Crystal record: KFeP3O9 (R3)

The starting structure is that of KNiP3O9 (R3), with Ni replaced by Fe.

Method
VASP relaxed the atoms and the lattice in PBE+U, with PBE PAW potentials (O, P, K_sv, Fe_pv), a 520 eV cutoff, Gaussian smearing of 0.05 eV, U = 5.3 eV on Fe d and 4×4×4 k-points along the computed cell's own vectors. r2SCAN was run once at that geometry, with no U, from the same starting spins. The spins are collinear and spin–orbit coupling is left out, so no moment has an orbital part. An atom's moment is the part within a sphere round it, so the atoms' moments needn't add up to the cell's. In a test, such moments on V to Ni lay typically 0.2 to 0.4 μB from measured ordered moments. In a test, a search of spin orders like the one below ended with antiparallel spins for three in four known antiferromagnets, and with parallel ones for seven in eight ferromagnets.

Computing times, on virtual CPUs of a shared Intel Xeon server
Method | k-points | Work | Runs | Total CPU time
PBE+U (VASP) | 4×4×4 | 1 cell of 14 atoms, relaxed | 6 | 2.9 h
r2SCAN (VASP) | 4×4×4 | 1 cell of 14 atoms, fixed geometry | 1 | 11 min
A total includes any relaxation, mostly from another method's geometry, and further runs for band edges, spin states, other properties or references, whose cells and meshes can differ.

The PBE+U formation energy is against the pure elements, each relaxed by the same method but with no U on Fe. It includes the fitted corrections of Wang et al. (2021) that the Materials Project uses: −0.687 eV for each O and −2.256 eV for each Fe. In a test on known compounds, such values lay typically 0.05 eV per atom from measured enthalpies, and over 0.18 in one case of ten. It doesn't show whether the crystal is stable against other compounds.

Structure
The crystal is trigonal, R3 (No. 146, hexagonal axes), with a = 10.507 Å, c = 7.073 Å. These and the sites are of the conventional cell, and the computed one has 14 atoms.

Element | Site | Position | Spin moment in PBE+U (μB) | Spin moment in r2SCAN (μB)
O | 9b | 0.4752, 0.2239, 0.1588 | 0.02 | 0.03
O | 9b | 0.0188, 0.6361, 0.2578 | 0.00 | 0.00
O | 9b | 0.1918, 0.1145, 0.1769 | 0.02 | 0.03
P | 9b | 0.3426, 0.2409, 0.1365 | 0.01 | 0.01
K | 3a | 0, 0, 0.4933 | 0.00 | 0.00
Fe | 3a | 0, 0, 0.0026 | 3.77 | 3.68

Results
Net spin moment of the 14-atom cell: PBE+U gives 4.00 μB, r2SCAN gives 4.00 μB
Formation energy: PBE+U gives −2.582 eV/atom
Volume: PBE+U gives 16.10 Å³ per atom

In PBE+U the state given has parallel spins, and a gap at the computed k-points. Its spins started with sizes of 5 μB on Fe. The crystal was first relaxed from a start with parallel spins, and two other patterns of signs were then tried at that geometry. The first state is the one given. The nearest other had antiparallel spins that cancel, and lay within 1 meV per atom of Fe of it, above or below. So small a difference leaves the true order open. The relaxation kept the symmetry of the atoms and their starting spins. Any distortions of under 0.02 Å were then averaged out.